Relaxed structures: Ag2HgGeSSe3

Films of Ag2HgGeSSe3 with (010) faces were cut to different thicknesses. Each has the bulk's composition, and bare surfaces. Indices refer to the conventional cell of the ordered crystal (Cm). On the tetragonal axes of the simpler crystal in which S and Se aren't told apart, (010) is of the type {110}. The in-plane lattice was held at the bulk's, and all atoms relaxed.

The (010) surface of Ag2HgGeSSe3 (Cm), 4.1 Å film, relaxed in HSE06:
8
Lattice="7.3465 -0.0973 0 -2.608 6.8158 0 0 0 16.8528" pbc="T T F"
Se 3.333 1.464 6.335
Ag 1.758 3.265 6.983
Ge 3.901 0.828 8.426
Hg -0.64 2.095 8.426
S 0.125 4.327 8.426
Se 3.31 6.46 8.426
Ag 1.758 3.265 9.87
Se 3.333 1.464 10.517

The (010) surface of Ag2HgGeSSe3 (Cm), 4.1 Å film, relaxed in PBEsol:
8
Lattice="7.1786 -0.0067 0 -2.4659 6.6938 0 0 0 16.8528" pbc="T T F"
Se 3.309 1.535 6.325
Ag 1.705 3.232 7.03
Ge 3.853 0.862 8.426
Hg -0.586 2.025 8.426
S 0.096 4.31 8.426
Se 3.388 6.334 8.426
Ag 1.705 3.232 9.823
Se 3.309 1.535 10.528

The (010) surface of Ag2HgGeSSe3 (Cm), 4.1 Å film, relaxed in r2SCAN:
8
Lattice="7.2909 -0.0573 0 -2.5516 6.7816 0 0 0 16.8528" pbc="T T F"
Se 3.339 1.51 6.34
Ag 1.734 3.265 7.017
Ge 3.907 0.846 8.426
Hg -0.605 2.054 8.426
S 0.076 4.333 8.426
Se 3.353 6.407 8.426
Ag 1.734 3.265 9.836
Se 3.339 1.51 10.513

The (010) surface of Ag2HgGeSSe3 (Cm), 8.3 Å film, relaxed in HSE06:
16
Lattice="7.3465 -0.0973 0 -2.608 6.8158 0 0 0 21.0023" pbc="T T F"
Se 2.641 0.646 6.298
Ag 2.054 2.867 7.236
Se 6.133 0.609 7.99
Ge 3.788 -0.046 8.153
S 1.115 4.578 8.624
Hg 5.878 2.785 9.164
Se 2.742 1.033 10.1
Ag 0.115 0.422 10.335
Ag 2.484 3.781 10.668
Se 5.111 4.392 10.903
Hg 0.901 6.241 11.839
S 6.092 1.121 12.379
Ge -1.19 3.411 12.85
Se 1.155 4.066 13.013
Ag 4.423 6.226 13.766
Se 5.01 4.006 14.704

The (010) surface of Ag2HgGeSSe3 (Cm), 8.3 Å film, relaxed in PBEsol:
16
Lattice="7.1786 -0.0067 0 -2.4659 6.6938 0 0 0 21.0023" pbc="T T F"
Se 2.479 0.673 6.394
Ag 1.978 2.801 7.465
Se 6.077 0.61 7.962
Ge 3.713 0.032 8.227
S 1.097 4.528 8.761
Hg 5.888 2.824 9.109
Se 2.686 1.113 10.19
Ag 0.148 0.44 10.298
Ag 2.505 3.784 10.704
Se 5.042 4.456 10.813
Hg 1.066 6.175 11.893
S 5.919 1.177 12.241
Ge -1.11 3.382 12.775
Se 1.255 3.96 13.04
Ag 4.335 6.144 13.537
Se 4.836 4.016 14.608

The (010) surface of Ag2HgGeSSe3 (Cm), 8.3 Å film, relaxed in r2SCAN:
16
Lattice="7.2909 -0.0573 0 -2.5516 6.7816 0 0 0 21.0023" pbc="T T F"
Se 2.574 0.649 6.337
Ag 2.025 2.83 7.356
Se 6.117 0.608 7.961
Ge 3.763 -0.022 8.174
S 1.11 4.574 8.68
Hg 5.869 2.794 9.145
Se 2.748 1.084 10.134
Ag 0.145 0.471 10.314
Ag 2.515 3.834 10.689
Se 5.117 4.446 10.868
Hg 0.948 6.214 11.858
S 6.031 1.154 12.322
Ge -1.158 3.397 12.828
Se 1.196 4.027 13.041
Ag 4.395 6.192 13.646
Se 4.944 4.011 14.665

The (010) surface of Ag2HgGeSSe3 (Cm), 12.4 Å film, relaxed in HSE06:
24
Lattice="7.3465 -0.0973 0 -2.608 6.8158 0 0 0 25.1518" pbc="T T F"
Se 2.631 0.576 6.369
Ag 2.053 2.818 7.189
Se 6.078 0.486 8.099
Ge 1.096 6.746 8.286
S 0.979 4.493 8.496
Hg 6.067 2.836 8.989
Se 2.696 0.834 10.286
Ag 2.435 3.484 10.294
Ag 0.056 0.365 10.411
Se 4.968 4.318 10.747
Hg 3.703 -0.039 12.576
S 6.217 1.098 12.576
Ge -1.192 3.431 12.576
Se 1.095 4.082 12.576
Se 4.968 4.318 14.404
Ag 0.056 0.365 14.741
Se 2.696 0.834 14.866
Ag 2.435 3.484 14.857
Hg 6.067 2.836 16.163
S 0.979 4.493 16.655
Ge 1.096 6.746 16.866
Se 6.078 0.486 17.053
Ag 2.053 2.818 17.963
Se 2.631 0.576 18.783

The (010) surface of Ag2HgGeSSe3 (Cm), 12.4 Å film, relaxed in PBEsol:
24
Lattice="7.1786 -0.0067 0 -2.4659 6.6938 0 0 0 25.1518" pbc="T T F"
Se 2.535 0.612 6.393
Ag 2.008 2.755 7.374
Se 6.022 0.515 8.105
Ge 1.163 6.683 8.315
S 0.967 4.438 8.59
Hg 5.958 2.839 9.049
Se 2.628 0.889 10.331
Ag 2.467 3.482 10.293
Ag 0.041 0.418 10.428
Se 4.872 4.402 10.738
S 6.122 1.111 12.576
Ge -1.127 3.381 12.576
Se 1.191 3.978 12.576
Hg 1.186 6.645 12.576
Se 4.872 4.402 14.414
Ag 0.041 0.418 14.724
Se 2.628 0.889 14.82
Ag 2.467 3.482 14.859
Hg 5.958 2.839 16.103
S 0.967 4.438 16.562
Ge 1.163 6.683 16.837
Se 6.022 0.515 17.046
Ag 2.008 2.755 17.778
Se 2.535 0.612 18.759

The (010) surface of Ag2HgGeSSe3 (Cm), 12.4 Å film, relaxed in r2SCAN:
24
Lattice="7.2909 -0.0573 0 -2.5516 6.7816 0 0 0 25.1518" pbc="T T F"
Se 2.641 0.635 6.365
Ag 2.054 2.808 7.318
Se 6.09 0.458 8.082
Ge 1.145 6.699 8.265
S 0.915 4.488 8.52
Hg 5.87 2.737 9.072
Ag 2.454 3.538 10.245
Se 2.728 0.891 10.276
Ag 0.102 0.442 10.417
Se 4.964 4.387 10.754
S 6.202 1.121 12.576
Ge -1.136 3.414 12.576
Se 1.161 4.034 12.576
Hg 1.062 6.721 12.576
Se 4.964 4.387 14.398
Ag 0.102 0.442 14.735
Se 2.728 0.891 14.876
Ag 2.454 3.538 14.907
Hg 5.87 2.737 16.079
S 0.915 4.488 16.632
Ge 1.145 6.699 16.887
Se 6.09 0.458 17.069
Ag 2.054 2.808 17.834
Se 2.641 0.635 18.787

The (010) surface of Ag2HgGeSSe3 (Cm), 16.6 Å film, relaxed in HSE06:
32
Lattice="7.3465 -0.0973 0 -2.608 6.8158 0 0 0 29.3013" pbc="T T F"
Se 2.583 0.562 6.346
Ag 1.997 2.793 7.21
Se 6.052 0.523 8.018
Ge 1.087 6.701 8.229
S 0.948 4.481 8.526
Hg 5.87 2.755 9.113
Se 2.71 0.848 10.225
Ag 0.103 0.342 10.268
Ag 2.446 3.521 10.304
Se 4.979 4.325 10.863
S 6.21 1.045 12.443
Hg 1.118 6.715 12.453
Se 1.112 4.036 12.629
Ge -1.178 3.367 12.682
Ag 0.056 0.086 14.413
Se 5.011 4.135 14.554
Se 2.641 0.776 14.747
Ag 2.426 3.446 14.888
Ge 1.191 6.727 16.619
Se 6.089 0.579 16.672
Hg -1.251 3.355 16.849
S 1.233 4.502 16.858
Se 2.61 0.966 18.438
Ag 0.077 0.161 18.997
Ag 2.472 3.702 19.033
Se 5.079 4.207 19.076
Hg 0.893 6.212 20.189
S 5.925 1.025 20.776
Ge 6.065 3.244 21.073
Se 1.075 3.979 21.284
Ag 4.366 6.152 22.091
Se 4.953 3.922 22.956

The (010) surface of Ag2HgGeSSe3 (Cm), 16.6 Å film, relaxed in PBEsol:
32
Lattice="7.1786 -0.0067 0 -2.4659 6.6938 0 0 0 29.3013" pbc="T T F"
Se 2.462 0.596 6.4
Ag 1.935 2.727 7.42
Se 5.988 0.566 8.03
Ge 1.15 6.645 8.281
S 0.934 4.429 8.651
Hg 5.798 2.792 9.152
Ag 0.075 0.399 10.301
Se 2.631 0.906 10.289
Ag 2.51 3.517 10.305
Se 4.899 4.41 10.861
S 6.107 1.048 12.447
Hg 1.201 6.593 12.479
Se 1.205 3.935 12.622
Ge -1.113 3.303 12.69
Ag 0.046 0.092 14.415
Se 4.908 4.165 14.575
Se 2.552 0.822 14.726
Ag 2.402 3.435 14.886
Ge 1.243 6.646 16.611
Se 6.028 0.585 16.679
Hg -1.156 3.25 16.823
S 1.284 4.398 16.854
Se 2.542 1.067 18.44
Ag 0.154 0.173 18.996
Ag 2.432 3.742 19
Se 4.988 4.249 19.012
Hg 0.976 6.142 20.15
S 5.756 1.079 20.65
Ge -1.206 3.301 21.021
Se 1.166 3.916 21.271
Ag 4.292 6.071 21.881
Se 4.818 3.939 22.901

The (010) surface of Ag2HgGeSSe3 (Cm), 16.6 Å film, relaxed in r2SCAN:
32
Lattice="7.2909 -0.0573 0 -2.5516 6.7816 0 0 0 29.3013" pbc="T T F"
Se 2.524 0.587 6.359
Ag 1.965 2.77 7.328
Se 6.028 0.545 7.99
Ge 1.113 6.687 8.223
S 0.927 4.487 8.577
Hg 5.776 2.743 9.147
Se 2.706 0.901 10.23
Ag 0.108 0.416 10.255
Ag 2.509 3.576 10.276
Se 4.988 4.396 10.874
S 6.171 1.051 12.425
Hg 1.118 6.625 12.432
Se 1.17 3.961 12.638
Ge -1.138 3.331 12.69
Ag 0.077 0.091 14.372
Se 5.005 4.155 14.565
Se 2.636 0.793 14.737
Ag 2.447 3.453 14.929
Ge 1.231 6.693 16.611
Se 6.092 0.542 16.664
Hg 6.039 3.205 16.869
S 1.25 4.47 16.877
Se 2.619 1.033 18.428
Ag 0.139 0.214 19.025
Ag 2.478 3.778 19.047
Se 5.076 4.263 19.072
Hg 0.854 6.163 20.154
S 5.849 1.068 20.724
Ge 6.034 3.267 21.078
Se 1.106 3.965 21.311
Ag 4.334 6.132 21.973
Se 4.894 3.949 22.942
